Relaxed structures: LaLu5N6

In LaLu5N6, every La atom was replaced by Sc, In or Gd. Each began in the structure of LaLu5N6, and the atoms and the lattice relaxed within its symmetry.

LaLu5N6 (C2/m), relaxed in PBEsol:
{"group": "C2/m", "cell": {"a": 5.889, "b": 10.2, "c": 5.877, "beta": 109.49}, "sites": [["La", "2a", 0, 0, 0], ["Lu", "2d", 0, 0.5, 0.5], ["Lu", "4g", 0, 0.3335, 0], ["Lu", "4h", 0, 0.1685, 0.5], ["N", "4i", 0.238, 0.5, 0.2575], ["N", "8j", 0.2403, 0.3261, 0.7431]]}

ScLu5N6 (C2/m), relaxed in r2SCAN:
{"group": "C2/m", "cell": {"a": 5.756, "b": 9.97, "c": 5.755, "beta": 109.47}, "sites": [["Lu", "2d", 0, 0.5, 0.5], ["Lu", "4g", 0, 0.3332, 0], ["Lu", "4h", 0, 0.1656, 0.5], ["N", "4i", 0.2462, 0, 0.7527], ["N", "8j", 0.2468, 0.1643, 0.2474], ["Sc", "2a", 0, 0, 0]]}

InLu5N6 (C2/m), relaxed in r2SCAN:
{"group": "C2/m", "cell": {"a": 5.796, "b": 10.03, "c": 5.794, "beta": 109.54}, "sites": [["In", "2a", 0, 0, 0], ["Lu", "2d", 0, 0.5, 0.5], ["Lu", "4g", 0, 0.3329, 0], ["Lu", "4h", 0, 0.1659, 0.5], ["N", "4i", 0.2457, 0.5, 0.2553], ["N", "8j", 0.2466, 0.3305, 0.7481]]}

GdLu5N6 (C2/m), spin-polarized, relaxed in r2SCAN:
{"group": "C2/m", "cell": {"a": 5.853, "b": 10.138, "c": 5.851, "beta": 109.48}, "sites": [["Gd", "2a", 0, 0, 0], ["Lu", "2d", 0, 0.5, 0.5], ["Lu", "4g", 0, 0.3334, 0], ["Lu", "4h", 0, 0.1675, 0.5], ["N", "4i", 0.245, 0.5, 0.2533], ["N", "8j", 0.2459, 0.3303, 0.7469]]}

InLu5N6 (C2/m), held on the lattice of LaLu5N6, relaxed in PBEsol:
{"group": "C2/m", "cell": {"a": 5.889, "b": 10.2, "c": 5.877, "beta": 109.49}, "sites": [["In", "2a", 0, 0, 0], ["Lu", "2d", 0, 0.5, 0.5], ["Lu", "4g", 0, 0.3327, 0], ["Lu", "4h", 0, 0.166, 0.5], ["N", "4i", 0.2442, 0.5, 0.2572], ["N", "8j", 0.2452, 0.3293, 0.7473]]}

InLu5N6 (C2/m), held on the lattice of LaLu5N6, relaxed in r2SCAN:
{"group": "C2/m", "cell": {"a": 5.935, "b": 10.28, "c": 5.92, "beta": 109.5}, "sites": [["In", "2a", 0, 0, 0], ["Lu", "2d", 0, 0.5, 0.5], ["Lu", "4g", 0, 0.3327, 0], ["Lu", "4h", 0, 0.1658, 0.5], ["N", "4i", 0.2453, 0.5, 0.2563], ["N", "8j", 0.2461, 0.33, 0.7478]]}
